Hexagonal GaAlNSb from first principles

GaAlNSb was built from GaAlNP (P-6m2; itself made from AlN by substitution) by replacing P by Sb.

How was it computed?
ABINIT relaxed the cell in PBE, with SPMS norm-conserving pseudopotentials, a 35 Ha cutoff and 0.1 eV Gaussian smearing. A copy was also relaxed with the machine-learned potential SevenNet-0, revTPSS (VASP) and RPBE (VASP).

Computing times, on virtual CPUs of a shared server
Method | k-points | One run
PBE (ABINIT) | 11×11×7 | 4.4 min on 2 CPUs
RPBE (VASP) | 11×11×7 | not given
revTPSS (VASP) | 11×11×7 | not given
SevenNet-0 | n/a | under 1 s on 1 CPU
One run is the wall time to compute the 4-atom cell from scratch, at fixed geometry with those k-points, plus any analysis of its bands, orbitals and charges, which differs between methods.

A machine-learned potential finds that this structure, once disturbed, distorts and gains at least 850 meV per atom. The density of states is a broadened average over interpolated bands, and can be 20% or more from the value at the Fermi level itself. The orbitals' densities at the program's own Fermi level add up to more than the PBE density of states. Two such values in three are over 10% too low, and some by half. The Fermi velocity is from interpolated bands, which at times puts it 10 to 20% too low.

Where are the atoms?
The crystal is hexagonal (P-6m2). Its primitive cell in fractional coordinates:
a, b, c = 4.147, 4.147, 5.637 Å; α, β, γ = 90°, 90°, 120°
N 0.3333 0.6667 0.5
Al 0 0 0.5
Sb 0 0 0
Ga 0.3333 0.6667 0

What does the calculation predict?
Formation energy (eV/atom): PBE gives 0.697, SevenNet-0 gives 0.640, RPBE gives 0.743
Volume per atom (Å³): PBE gives 20.98, SevenNet-0 gives 22.03, revTPSS gives 20.18, RPBE gives 21.55
Density of states at E_F (states/eV per atom): PBE gives 0.22, revTPSS gives 0.17, RPBE gives 0.21
Mean Fermi velocity (10⁵ m/s): PBE gives 3.0, revTPSS gives 3.2, RPBE gives 2.9

It has no band gap in PBE.

What is known of its stability?
At 0 K, SevenNet-0 finds it unstable, with imaginary vibration at the zone centre (down to 286i cm⁻¹). In PBE it is unstable against its elements.